Crystal record: Fe3Co8Pd (P2/m)

The starting structure is that of FeCo3 (Pm-3m), with 1/9 of the Co replaced by Pd in one ordered arrangement.

The geometry is from PBEsol (VASP, 450 eV cutoff) under symmetry constraints. Values from the machine-learned potential PET-OMat-S follow a separate relaxation.

Computing times, on virtual CPUs of a shared server
Method | k-points | One run
PBEsol (VASP) | 7×9×5 | 2.9 min on 12 CPUs
PET-OMat-S | n/a | under 1 s on 1 CPU
One run is the wall time to compute the 12-atom cell from scratch, at fixed geometry with those k-points, plus any analysis of its bands, orbitals and charges, which differs between methods.

The density of states is a broadened average over interpolated bands, and can be 20% or more from the value at the Fermi level itself. The spins were started parallel, and another order may lie lower.

Formation energy (eV/atom): PBEsol gives 0.036, PET-OMat-S gives 0.018
Spin moment per atom (μB): PBEsol gives 1.72
Volume per atom (Å³): PBEsol gives 10.98, PET-OMat-S gives 11.49
Bulk modulus (GPa): PET-OMat-S gives 172
Density of states within 0.4 eV of E_F (states/eV per atom): PBEsol gives 1.11

It has no band gap in PBEsol, and the states at the Fermi level are mainly Co d.

At 0 K, PET-OMat-S finds no imaginary vibration in a supercell of 48 atoms. In PBEsol it is unstable against its elements.

The crystal is monoclinic (P2/m). Its primitive cell in extended XYZ format, in Å:
12
Lattice="-1.5791 4.7456 0 0 0 3.5138 7.9032 0 0" pbc="T T T"
Fe 3.999 4.018 0
Fe -0.79 2.373 0
Fe 2.325 0.727 0
Co 5.586 3.185 1.757
Co 0 0 0
Co 6.333 0.803 1.757
Co 0.738 1.56 1.757
Co 1.513 3.18 0
Co -0.009 3.943 1.757
Co 3.952 0 1.757
Co 4.811 1.566 0
Pd 3.162 2.373 1.757